Computed properties of Mg2ScB6 (Cmmm)

The starting structure is that of MgB2 (P6/mmm), with 1/3 of the Mg replaced by Sc in one ordered arrangement.

We optimised the atoms and lattice with plane-wave PBEsol in VASP, keeping the symmetry. For comparison we relaxed it with the machine-learned potential SevenNet-l3i5.

Computing times, on virtual CPUs of a shared server
Method | k-points | One run
PBEsol (VASP) | 10×9×10 | 3.5 min on 1 CPU
SevenNet-l3i5 | n/a | 1.1 s on 1 CPU
One run is the wall time to compute the 9-atom cell from scratch, at fixed geometry with those k-points, plus any analysis of its bands, orbitals and charges, which differs between methods.

The density of states is a broadened average over interpolated bands, and can be 20% or more from the value at the Fermi level itself.

The crystal is orthorhombic (Cmmm). Its primitive cell in extended XYZ format, in Å:
9
Lattice="3.0916 0 0 0 0 3.4986 1.5458 -7.9789 0" pbc="T T T"
B 1.546 -3.554 1.749
B 3.092 -4.425 1.749
B 3.092 -0.895 1.749
B 1.546 -1.784 1.749
B 3.092 -6.195 1.749
B 1.546 -7.084 1.749
Mg 1.546 -5.316 0
Mg 3.092 -2.663 0
Sc 1.546 0 0

Property | Method and value
Formation energy (eV/atom) | PBEsol gives −0.394, SevenNet-l3i5 gives −0.364
Volume per atom (Å³) | PBEsol gives 9.59, SevenNet-l3i5 gives 9.72
Bulk modulus (GPa) | SevenNet-l3i5 gives 151
Density of states at E_F (states/eV per atom) | PBEsol gives 0.19

It has no band gap in PBEsol, and the states at the Fermi level are mainly B p and Sc d.

At 0 K, SevenNet-l3i5 finds no imaginary vibration in a supercell of 72 atoms.